Relaxed structures from a DFT study of interstitial Cu in WO3 (P21/c)

They can include metastable forms and reference structures, such as a clean host or a free molecule. Learned potentials proposed many of the starting structures, and made any amorphous part.

A periodic cell (CuO48W16, charge +1), relaxed in r2SCAN:
65
Lattice="0 -10.3897 0 10.5708 0 0.0118 5.0934 -5.1948 7.7434" pbc="T T T"
O 1.413 -8.717 0.02
O 3.959 -7.035 0.006
Cu 3.668 -9.028 0.125
O 9.244 -6.806 0.077
O 3.969 -1.665 0.063
O 9.262 -1.624 0.102
O 4.953 -10.064 1.523
O 2.476 -5.358 1.649
O 5.042 -4.973 1.645
O 7.693 -10.563 1.726
O 10.3 -10.159 1.69
W 6.576 -9.159 1.67
W 1.165 -9.075 1.749
O 7.728 -5.316 1.742
O 10.348 -4.98 1.689
W 1.288 -3.992 1.666
W 6.486 -3.882 1.687
O 2.422 -10.536 1.752
W 9.25 -11.796 2.245
W 3.868 -11.714 2.215
O 5.489 -7.536 2.207
O 10.733 -7.537 2.201
W 9.133 -6.488 2.242
O 10.78 -2.37 2.225
O 5.491 -2.321 2.152
O 2.799 -7.952 2.27
O 8.066 -7.952 2.253
W 3.962 -6.557 2.257
O 2.803 -2.768 2.258
O 8.081 -2.772 2.269
O 6.47 -9.425 3.841
O 11.817 -4.262 3.836
O 3.957 -11.317 3.919
O 11.761 -9.419 3.863
O 3.93 -6.11 3.95
O 6.487 -4.264 3.852
O 9.216 -11.318 3.952
O 9.171 -6.103 3.956
O 10.24 -13.204 5.541
O 7.61 -12.788 5.484
O 12.934 -12.801 5.517
W 6.455 -8.973 5.545
O 7.608 -7.572 5.537
W 6.516 -3.838 5.548
W 11.771 -3.793 5.529
O 4.955 -13.214 5.64
W 11.83 -9.033 5.58
O 4.922 -8.002 5.581
O 10.23 -8.004 5.618
O 12.917 -7.599 5.556
O 13.244 -10.231 6.044
W 9.136 -11.58 6.055
W 14.478 -11.646 6.11
O 5.363 -10.577 6.108
O 10.632 -10.579 6.14
O 7.958 -10.215 6.111
W 9.213 -6.48 6.097
W 14.443 -6.384 6.138
O 5.396 -5.403 6.127
O 10.669 -5.391 6.113
O 13.271 -5.016 6.098
O 8.034 -4.941 6.189
O 11.777 -13.913 7.712
O 6.44 -8.726 7.713
O 11.738 -8.727 7.718

A periodic cell (CuO48W16, charge +3), relaxed in r2SCAN:
65
Lattice="0 -10.3897 0 10.5708 0 0.0118 5.0934 -5.1948 7.7434" pbc="T T T"
O 3.576 -6.853 0.024
O 9.212 -6.758 0.026
O 1.487 -8.627 0.076
O 3.949 -1.605 0.064
O 9.176 -1.631 0.109
Cu 1.768 -6.9 0.634
O 5.015 -5.01 1.596
O 2.391 -10.663 1.722
O 5.02 -10.191 1.665
O 10.298 -10.164 1.664
W 6.507 -9.17 1.668
O 2.354 -5.485 1.681
O 10.301 -4.926 1.664
W 6.518 -4.03 1.668
W 1.169 -3.842 1.673
O 7.687 -10.607 1.763
O 7.72 -5.423 1.768
W 1.252 -9.316 1.878
O 10.965 -7.396 1.888
O 5.539 -7.52 2.123
O 5.544 -2.406 2.148
O 10.775 -2.309 2.122
W 9.1 -11.791 2.214
O 8.177 -8.043 2.164
W 9.197 -6.574 2.162
O 2.856 -2.887 2.181
W 3.988 -1.462 2.178
W 3.979 -6.588 2.313
O 8.098 -2.861 2.297
O 2.899 -8.03 2.39
O 6.429 -9.354 3.801
O 11.66 -9.358 3.81
O 6.39 -4.294 3.813
O 11.73 -4.187 3.817
O 3.929 -11.419 3.876
O 9.219 -11.365 3.93
O 9.286 -6.288 3.888
O 4.009 -6.087 3.981
O 7.57 -12.818 5.422
O 12.876 -12.809 5.53
W 6.413 -8.956 5.512
O 7.584 -7.591 5.529
O 12.859 -7.581 5.531
W 6.454 -3.825 5.503
W 11.723 -3.803 5.534
O 4.914 -13.217 5.63
W 11.761 -8.956 5.612
O 4.876 -7.966 5.607
O 10.174 -13.197 5.657
O 10.191 -8.045 5.686
O 13.192 -10.233 5.939
W 9.097 -11.579 5.999
O 7.911 -10.221 5.95
O 7.936 -5.026 6.014
O 13.219 -5.023 6.048
W 14.413 -11.617 6.05
O 5.331 -10.575 6.059
W 9.126 -6.409 6.093
O 10.619 -5.4 6.067
O 10.575 -10.612 6.168
W 14.439 -6.357 6.163
O 5.353 -5.349 6.242
O 11.727 -13.999 7.709
O 6.434 -8.771 7.693
O 11.795 -8.816 7.708

A periodic cell (CuO48W16, charge +2, atomic moments summing to 1 μB), relaxed in r2SCAN:
65
Lattice="0 -10.3897 0 10.5708 0 0.0118 5.0934 -5.1948 7.7434" pbc="T T T"
O 1.432 -8.659 0.032
O 3.699 -6.833 0.022
O 9.203 -6.775 0.039
O 3.947 -1.612 0.072
O 9.181 -1.64 0.095
Cu 1.712 -6.832 0.531
O 5.017 -4.998 1.613
O 2.401 -10.636 1.724
O 5.021 -10.187 1.667
O 10.303 -10.175 1.653
W 6.506 -9.16 1.673
O 2.366 -5.439 1.687
O 10.296 -4.937 1.675
W 6.533 -4.024 1.662
W 1.18 -3.867 1.68
O 7.693 -10.593 1.755
W 1.251 -9.281 1.79
O 7.717 -5.412 1.757
O 10.884 -7.437 1.963
O 5.512 -7.53 2.126
O 10.773 -2.322 2.136
W 3.984 -11.838 2.194
W 9.117 -11.783 2.215
O 8.143 -8.032 2.196
W 9.208 -6.59 2.197
O 2.841 -2.854 2.201
O 5.535 -2.395 2.153
O 2.858 -8.008 2.328
W 3.954 -6.57 2.282
O 8.091 -2.846 2.285
O 6.43 -9.377 3.813
O 11.676 -9.367 3.802
O 6.409 -4.277 3.829
O 11.739 -4.202 3.824
O 3.94 -11.405 3.897
O 9.216 -11.358 3.923
O 9.257 -6.255 3.918
O 3.98 -6.104 3.961
O 7.579 -12.816 5.459
O 12.878 -12.81 5.534
W 6.427 -8.977 5.525
O 7.583 -7.599 5.539
O 12.864 -7.59 5.516
W 6.462 -3.831 5.524
W 11.729 -3.81 5.539
O 4.912 -13.22 5.637
O 10.183 -13.206 5.625
W 11.76 -8.977 5.566
O 4.881 -7.993 5.609
O 10.19 -8.043 5.676
W 9.122 -11.59 6.034
O 7.927 -10.221 5.971
O 13.212 -10.228 5.953
O 7.939 -5.036 6.023
O 13.221 -5.032 6.049
W 14.415 -11.624 6.065
O 5.351 -10.596 6.096
O 10.608 -10.61 6.14
W 9.134 -6.422 6.099
W 14.431 -6.384 6.145
O 10.624 -5.403 6.084
O 5.347 -5.377 6.201
O 11.727 -13.986 7.71
O 6.431 -8.763 7.701
O 11.789 -8.806 7.704

A periodic cell (CuO48W16, charge +2, atomic moments summing to 1 μB), relaxed in r2SCAN:
65
Lattice="0 -10.3897 0 10.5708 0 0.0118 5.0934 -5.1948 7.7434" pbc="T T T"
O 3.976 -6.823 0.023
O 9.138 -6.736 0.041
O 9.212 -1.648 0.026
O 3.911 -1.593 0.066
O 10.338 -10.215 1.648
O 5.024 -4.989 1.622
O 10.319 -5.014 1.619
W 6.484 -3.964 1.607
O 7.698 -10.593 1.738
O 5 -10.198 1.684
W 1.305 -9.298 1.673
W 6.437 -9.102 1.661
O 2.421 -5.405 1.741
W 1.173 -3.9 1.653
O 2.425 -10.694 1.757
O 7.681 -5.399 1.939
O 10.863 -7.6 2.018
W 9.325 -6.71 2.034
O 8.154 -8.06 2.121
O 5.503 -7.556 2.102
O 5.547 -2.359 2.075
O 10.76 -2.387 2.096
W 3.958 -11.835 2.219
W 9.086 -11.747 2.173
O 2.832 -8.074 2.176
W 3.812 -6.557 2.168
O 2.858 -2.859 2.202
O 8.08 -2.857 2.206
O 6.495 -9.412 3.811
O 11.714 -9.386 3.77
O 9.364 -6.297 3.843
O 11.758 -4.224 3.818
O 3.966 -11.449 3.939
O 9.181 -11.42 3.895
O 3.917 -6.219 3.887
Cu 7.842 -5.212 3.869
O 6.311 -4.138 3.871
O 12.846 -12.76 5.53
W 6.587 -9.08 5.532
W 11.72 -8.998 5.491
O 7.598 -7.584 5.5
O 12.821 -7.586 5.505
W 11.861 -3.882 5.537
O 10.174 -13.276 5.602
O 7.521 -12.771 5.588
O 4.917 -8.054 5.609
O 10.132 -8.083 5.633
W 6.35 -14.119 5.681
O 4.812 -13.232 5.7
O 7.995 -5.04 5.793
W 9.236 -11.725 6.044
W 14.372 -11.534 6.039
O 10.676 -10.634 6.022
O 7.978 -10.239 5.967
O 13.251 -10.142 5.95
O 13.255 -5.039 5.965
O 5.338 -10.616 6.061
W 9.194 -6.479 6.104
W 14.501 -6.537 6.052
O 10.654 -5.453 6.088
O 5.359 -5.428 6.089
O 11.77 -8.857 7.643
O 6.534 -14.089 7.673
O 11.701 -14.007 7.682
O 6.466 -8.793 7.679

A periodic cell (CuO48W16, charge +2, atomic moments summing to 1 μB), relaxed in r2SCAN:
65
Lattice="0 -10.3897 0 10.5708 0 0.0118 5.0934 -5.1948 7.7434" pbc="T T T"
O 1.432 -8.745 0.055
O 9.28 -6.788 0.084
O 4.001 -1.651 0.061
O 9.276 -1.582 0.101
Cu 3.416 -9.118 0.293
O 4.908 -10.024 1.498
O 7.652 -10.612 1.743
O 10.243 -10.121 1.724
W 6.584 -9.171 1.662
O 2.443 -5.423 1.689
O 7.662 -5.348 1.743
O 10.316 -4.977 1.718
O 5.006 -4.932 1.708
W 1.282 -4.022 1.675
W 6.424 -3.795 1.696
O 2.362 -10.605 1.766
W 11.639 -9.026 1.844
O 2.928 -8.08 2.061
O 5.496 -2.281 2.137
W 9.239 -11.828 2.218
W 3.777 -11.696 2.21
O 8.104 -7.982 2.216
O 5.542 -7.505 2.155
O 10.76 -7.511 2.215
W 4 -6.558 2.213
W 9.033 -6.424 2.229
O 2.826 -2.824 2.24
O 8.093 -2.825 2.225
O 10.788 -2.368 2.188
O 6.471 -9.365 3.83
O 11.837 -9.375 3.847
O 11.818 -4.227 3.835
O 9.205 -11.365 3.923
O 3.931 -11.344 3.918
O 3.885 -6.219 3.923
O 6.534 -4.238 3.858
O 9.116 -6.105 3.958
O 7.619 -12.767 5.535
O 12.94 -12.785 5.546
W 6.463 -8.957 5.544
W 11.773 -3.785 5.533
O 10.239 -13.196 5.575
W 11.905 -9.061 5.602
O 4.91 -8.007 5.619
O 10.242 -8.015 5.608
O 12.905 -7.58 5.608
O 7.589 -7.526 5.577
W 6.57 -3.846 5.562
O 4.985 -13.234 5.658
W 9.155 -11.554 6.038
O 7.982 -10.172 6.05
O 13.285 -10.215 6.05
W 14.525 -11.69 6.108
O 5.382 -10.586 6.064
O 10.667 -10.569 6.073
W 9.263 -6.533 6.082
W 14.464 -6.372 6.131
O 5.428 -5.412 6.093
O 10.683 -5.398 6.088
O 13.299 -4.993 6.062
O 8.091 -4.867 6.289
O 11.793 -13.938 7.711
O 9.098 -12.092 7.743
O 6.44 -8.78 7.719
O 11.702 -8.744 7.714

A periodic cell (CuO48W16, charge +1), relaxed in r2SCAN:
65
Lattice="0 -10.3897 0 10.5708 0 0.0118 5.0934 -5.1948 7.7434" pbc="T T T"
O 3.996 -6.846 0.038
O 9.245 -6.838 0.023
O 3.95 -1.68 0.024
O 9.22 -1.678 0.059
O 2.435 -10.566 1.643
O 5.024 -10.172 1.637
O 10.32 -10.192 1.649
W 1.251 -9.195 1.626
O 10.347 -4.987 1.606
W 6.535 -3.963 1.622
W 1.244 -3.931 1.627
O 7.72 -10.534 1.675
W 6.518 -9.154 1.651
O 2.448 -5.352 1.683
O 7.732 -5.347 1.662
O 5.043 -4.992 1.654
W 3.936 -11.776 2.196
W 9.183 -11.768 2.204
O 2.814 -7.997 2.162
O 8.092 -7.969 2.216
O 10.793 -7.56 2.153
W 3.878 -6.551 2.19
W 9.258 -6.579 2.162
O 2.782 -2.774 2.212
O 8.039 -2.778 2.239
O 5.471 -2.39 2.201
O 10.738 -2.382 2.164
O 5.547 -7.511 2.308
O 6.483 -9.511 3.818
O 11.765 -9.423 3.792
Cu 6.649 -6.473 3.782
O 11.776 -4.253 3.817
O 3.886 -11.324 3.891
O 9.181 -11.346 3.906
O 3.85 -6.158 3.904
O 9.19 -6.119 3.869
O 6.497 -4.444 3.877
O 7.514 -7.52 5.339
O 4.912 -13.193 5.495
O 7.592 -12.806 5.502
O 12.89 -12.809 5.506
W 6.535 -9.104 5.521
W 11.693 -8.991 5.495
O 10.142 -8.03 5.517
O 12.847 -7.608 5.526
W 11.832 -3.882 5.527
O 10.21 -13.217 5.58
O 4.914 -8.016 5.576
W 6.428 -3.795 5.564
O 7.96 -10.208 6.014
O 13.203 -10.217 6.047
O 13.201 -5.058 6.042
W 9.207 -11.71 6.061
W 14.379 -11.585 6.063
O 5.325 -10.577 6.063
O 10.626 -10.592 6.061
W 14.453 -6.522 6.092
W 9.117 -6.405 6.075
O 5.299 -5.395 6.101
O 10.607 -5.404 6.079
O 7.933 -5.032 6.086
O 6.399 -13.945 7.657
O 11.689 -13.913 7.701
O 6.469 -8.72 7.669
O 11.684 -8.733 7.672

A periodic cell (CuO48W16, charge +1), relaxed in r2SCAN:
65
Lattice="0 -10.3897 0 10.5708 0 0.0118 5.0934 -5.1948 7.7434" pbc="T T T"
O 3.992 -6.84 0.019
O 9.245 -6.838 0.01
O 9.283 -1.683 0.019
O 3.93 -1.645 0.011
O 7.732 -10.59 1.614
O 5.049 -10.181 1.622
O 10.313 -10.199 1.615
W 6.594 -9.196 1.62
W 1.21 -9.147 1.614
O 2.413 -5.367 1.559
O 5.051 -4.976 1.598
O 10.308 -4.977 1.618
W 1.235 -3.984 1.571
W 6.54 -3.931 1.599
O 2.428 -10.568 1.675
O 7.725 -5.368 1.671
O 10.75 -7.573 2.106
W 3.958 -6.621 2.099
O 5.478 -2.376 2.096
W 9.25 -11.799 2.189
W 3.93 -11.7 2.153
O 2.793 -7.978 2.173
O 8.074 -7.997 2.184
O 5.48 -7.581 2.16
W 9.178 -6.557 2.17
O 2.838 -2.833 2.245
O 8.104 -2.8 2.175
O 10.797 -2.375 2.188
Cu 3.547 -4.153 3.494
O 6.504 -9.467 3.771
O 11.76 -9.425 3.776
O 3.897 -6.03 3.828
O 11.836 -4.279 3.818
O 6.472 -4.226 3.778
O 3.928 -11.323 3.865
O 9.176 -11.348 3.886
O 9.198 -6.164 3.876
O 4.896 -13.228 5.491
O 10.197 -13.209 5.516
O 7.604 -12.805 5.496
O 12.897 -12.823 5.485
W 6.447 -9.005 5.466
W 11.771 -9.008 5.483
O 4.917 -8.001 5.455
O 10.217 -8.012 5.545
O 7.612 -7.632 5.466
O 12.913 -7.613 5.458
W 6.487 -3.825 5.491
W 11.723 -3.812 5.53
W 9.135 -11.59 6.042
O 5.35 -10.588 6.046
O 10.63 -10.589 6.032
O 7.941 -10.231 6.037
O 13.227 -10.246 5.991
W 9.142 -6.445 6.049
O 5.345 -5.399 6.037
O 7.936 -5.052 5.982
W 14.437 -11.624 6.052
W 14.431 -6.43 6.07
O 10.618 -5.396 6.069
O 13.229 -5.054 6.052
O 6.393 -8.701 7.631
O 11.748 -8.745 7.637
O 6.429 -13.957 7.65
O 11.716 -13.937 7.663

A periodic cell (CuO48W16, charge +2, atomic moments summing to 1 μB), relaxed in r2SCAN:
65
Lattice="0 -10.3897 0 10.5708 0 0.0118 5.0934 -5.1948 7.7434" pbc="T T T"
O 3.991 -6.802 0.047
O 9.218 -6.778 0.04
O 3.949 -1.675 0.016
O 9.209 -1.662 0.063
O 5.015 -10.168 1.635
W 6.491 -9.138 1.645
O 10.298 -4.971 1.601
W 1.196 -3.898 1.633
O 2.427 -10.611 1.651
O 7.705 -10.556 1.702
O 10.317 -10.191 1.668
W 1.258 -9.229 1.654
O 2.401 -5.389 1.726
O 4.999 -4.953 1.687
W 6.482 -3.937 1.656
O 7.584 -5.478 1.887
O 10.862 -7.552 2.144
W 9.323 -6.616 2.141
O 10.747 -2.369 2.128
W 3.919 -11.785 2.186
W 9.132 -11.764 2.192
O 2.853 -8.044 2.155
O 8.153 -8.012 2.193
W 3.82 -6.538 2.179
O 2.808 -2.811 2.186
O 8.07 -2.836 2.214
O 5.502 -2.373 2.189
O 5.598 -7.487 2.273
Cu 6.872 -6.383 3.544
O 6.469 -9.478 3.802
O 11.764 -9.407 3.786
O 11.759 -4.224 3.809
O 3.877 -11.352 3.882
O 9.172 -11.387 3.904
O 3.881 -6.197 3.9
O 9.235 -6.159 3.86
O 6.494 -4.41 3.934
O 7.442 -7.445 5.265
O 12.872 -12.788 5.521
W 6.562 -9.119 5.509
W 11.684 -8.97 5.491
O 10.117 -8.036 5.536
O 12.821 -7.585 5.541
W 11.869 -3.908 5.528
W 6.42 -14.146 5.628
O 4.886 -13.186 5.552
O 10.198 -13.225 5.614
O 7.561 -12.754 5.551
O 4.894 -8.036 5.59
O 5.322 -10.572 6.037
O 10.629 -10.587 6.047
O 7.98 -10.151 5.977
O 13.2 -10.192 6.009
O 13.219 -5.049 6
W 9.243 -11.736 6.056
W 14.362 -11.564 6.06
W 14.494 -6.548 6.089
W 9.109 -6.391 6.067
O 5.31 -5.403 6.116
O 10.609 -5.409 6.064
O 7.943 -5.003 6.083
O 6.407 -13.97 7.678
O 11.699 -13.947 7.687
O 11.726 -8.807 7.698
O 6.469 -8.741 7.669

A periodic cell (CuO48W16, charge +2, atomic moments summing to 1 μB), relaxed in r2SCAN:
65
Lattice="0 -10.3897 0 10.5708 0 0.0118 5.0934 -5.1948 7.7434" pbc="T T T"
O 1.514 -3.691 0.032
Cu 0.005 -2.597 0.001
O 3.93 -1.593 0.05
O 3.939 -6.798 0.094
O 9.236 -6.777 0.06
W 6.538 -9.193 1.641
O 5.033 -10.164 1.663
O 10.279 -10.176 1.686
W 1.179 -9.132 1.677
O 5.01 -5.005 1.687
O 10.348 -4.993 1.722
W 6.472 -3.936 1.685
O 2.406 -10.588 1.753
O 7.689 -10.602 1.752
O 2.428 -5.5 1.805
O 7.715 -5.363 1.777
W 1.342 -4.112 1.834
O 10.741 -2.346 1.936
O 5.577 -7.56 2.139
O 10.782 -7.559 2.136
O 5.461 -2.363 2.114
W 3.856 -11.743 2.206
W 9.148 -11.748 2.249
O 2.872 -8.058 2.206
O 8.106 -8.037 2.194
W 4.003 -6.678 2.18
W 9.144 -6.566 2.208
O 8.077 -2.791 2.235
O 2.804 -2.834 2.263
O 6.435 -9.381 3.805
O 11.743 -9.412 3.846
O 6.453 -4.179 3.841
O 11.706 -4.152 3.836
O 3.914 -11.364 3.917
O 3.967 -6.244 3.925
O 9.205 -6.206 3.924
O 9.24 -11.404 3.956
W 6.527 -9.039 5.513
O 7.591 -7.6 5.527
O 12.863 -7.56 5.5
W 11.669 -14.11 5.581
O 4.877 -13.215 5.62
O 10.094 -13.225 5.622
O 7.561 -12.743 5.569
O 12.796 -12.726 5.557
W 11.773 -9.011 5.554
O 10.198 -8.025 5.641
W 6.483 -3.795 5.553
O 4.932 -8.046 5.824
W 14.332 -6.285 5.926
O 7.985 -10.184 6.007
O 13.26 -10.186 6.022
O 5.323 -5.397 6.043
O 7.949 -5.019 5.998
O 13.243 -4.898 5.953
W 9.136 -11.595 6.12
W 14.46 -11.61 6.09
O 5.388 -10.604 6.075
O 10.639 -10.618 6.101
W 9.164 -6.419 6.081
O 10.657 -5.388 6.074
O 6.425 -13.996 7.705
O 11.732 -13.99 7.667
O 11.728 -8.793 7.714
O 14.157 -6.703 7.729

A periodic cell (CuO120W40, charge +1), relaxed in r2SCAN:
161
Lattice="5.0934 -10.3897 7.7434 -10.3788 -5.1948 -7.7494 5.4774 -10.3897 -7.7316" pbc="T T T"
W -3.638 -14.383 -13.822
O -1.023 -16.566 -11.55
O -3.698 -14.63 -11.649
O -6.281 -11.364 -11.548
O 0.039 -18.408 -9.936
O -2.572 -18.018 -9.929
W -3.743 -14.208 -9.946
W 1.548 -14.22 -9.943
O -5.265 -13.207 -9.916
O 0.029 -13.205 -9.903
O -2.572 -12.822 -9.935
W -1.081 -22.023 -9.368
O -2.243 -20.621 -9.416
W -1.066 -16.805 -9.398
O -4.819 -15.799 -9.397
O 0.459 -15.806 -9.417
O -2.229 -15.416 -9.408
W -6.336 -11.611 -9.382
W -1.062 -11.618 -9.4
O -4.82 -10.605 -9.408
O 0.456 -10.61 -9.4
O -7.506 -10.226 -9.411
O -2.23 -10.223 -9.447
O 1.517 -19.162 -7.798
O 1.536 -13.981 -7.781
O -3.788 -13.928 -7.766
O -3.758 -8.764 -7.785
O -1.165 -22.44 -7.665
O -1.117 -17.232 -7.694
O -6.374 -12.038 -7.67
O -1.142 -12.025 -7.688
O 4.148 -12.028 -7.679
O -6.404 -6.819 -7.69
O 2.614 -20.972 -6.051
O -0.068 -20.588 -6.071
W 1.447 -19.587 -6.08
O -2.67 -15.757 -6.066
O -0.064 -15.385 -6.062
O 5.222 -15.398 -6.055
W -3.838 -14.378 -6.069
W 1.465 -14.398 -6.076
O -5.352 -10.184 -6.061
O -0.06 -10.188 -6.078
O 5.227 -10.198 -6.07
W -3.837 -9.171 -6.086
W 1.464 -9.178 -6.07
O -5.345 -5.009 -6.056
O 2.627 -15.786 -6.037
O -2.671 -10.581 -6.038
O 2.626 -10.579 -6.023
O -7.947 -5.385 -6.045
O 0.363 -23.184 -5.558
O -2.321 -18.364 -5.553
O 0.37 -17.983 -5.57
O 0.392 -12.781 -5.572
O 5.665 -12.788 -5.561
W -1.117 -11.778 -5.553
O 0.361 -7.599 -5.567
O 2.964 -23.57 -5.519
W -1.158 -22.177 -5.509
O 2.972 -18.388 -5.545
W -1.154 -16.981 -5.533
W 4.135 -17 -5.523
O -2.299 -13.175 -5.51
O 2.981 -13.184 -5.533
W -6.475 -11.769 -5.525
W 4.127 -11.784 -5.518
O -7.594 -7.992 -5.549
O -2.331 -7.992 -5.502
O 2.96 -7.983 -5.502
O -4.912 -7.609 -5.518
W -6.443 -6.594 -5.523
W -1.161 -6.596 -5.52
O -4.835 -12.713 -5.412
O 1.383 -19.817 -3.927
O -3.889 -14.685 -3.907
O 1.405 -14.614 -3.918
O 6.679 -14.625 -3.899
Cu -3.698 -11.7 -3.911
O -3.875 -9.637 -3.864
O 1.391 -9.431 -3.906
O -3.887 -4.229 -3.92
O 4.094 -21.757 -3.818
O -1.204 -16.57 -3.824
O 4.089 -16.587 -3.816
O -6.517 -11.367 -3.81
O 4.105 -11.377 -3.81
O -1.181 -11.342 -3.836
O -1.185 -6.181 -3.814
O -2.838 -12.73 -2.339
W 1.358 -19.408 -2.219
W 6.629 -19.41 -2.201
O -0.173 -18.401 -2.163
O 5.105 -18.411 -2.151
O -2.771 -17.996 -2.176
O 2.51 -18.015 -2.201
O 7.792 -18.021 -2.186
W -3.935 -14.252 -2.204
W 1.358 -14.203 -2.21
W 6.646 -14.217 -2.19
O -5.463 -13.221 -2.164
O -0.193 -13.222 -2.185
O 2.509 -12.81 -2.182
W -3.922 -9.018 -2.165
W 1.37 -9.014 -2.199
O -0.166 -8.024 -2.16
O -2.765 -7.643 -2.244
O 2.522 -7.619 -2.18
W 1.362 -3.813 -2.194
O -0.163 -2.822 -2.157
O -2.759 -2.438 -2.192
O 5.116 -13.209 -2.15
O 8.147 -20.618 -1.685
W -1.239 -16.81 -1.657
O -5.019 -15.805 -1.666
O 0.268 -15.8 -1.677
O 5.541 -15.806 -1.662
O -2.399 -15.378 -1.7
O 2.858 -15.418 -1.696
W -1.233 -11.621 -1.652
O -2.4 -10.222 -1.652
O 2.873 -10.225 -1.696
W -1.237 -6.422 -1.663
O 0.273 -5.417 -1.663
O -2.421 -5.045 -1.705
W 4.027 -16.809 -1.647
W 4.047 -11.616 -1.643
O -5.037 -10.633 -1.644
O 0.273 -10.62 -1.65
O -3.924 -13.954 -0.053
O 6.637 -19.164 -0.032
O 1.325 -13.975 -0.044
O 6.609 -13.981 -0.031
O -1.34 -12.076 0.04
O 1.346 -8.784 -0.04
O -1.333 -6.842 0.042
O 1.337 -3.593 -0.034
O 3.943 -17.223 0.06
O 3.967 -12.014 0.065
O 2.428 -15.778 1.705
O 7.713 -15.772 1.725
O 5.024 -15.391 1.697
W 1.262 -14.387 1.664
W 6.541 -14.385 1.677
O 2.419 -10.591 1.712
O -0.266 -10.201 1.654
O 5.009 -10.158 1.7
W 1.254 -9.203 1.663
O 2.427 -5.394 1.723
W 1.244 -3.983 1.675
O 2.783 -13.182 2.203
O 0.178 -12.79 2.176
O 5.469 -12.778 2.181
W -1.347 -11.796 2.21
W 3.939 -11.788 2.224
O 2.812 -8.006 2.196
O 0.194 -7.596 2.171
O 6.504 -14.613 3.842
O 1.192 -9.428 3.82
O 3.903 -11.379 3.933
W 3.826 -11.622 6.089
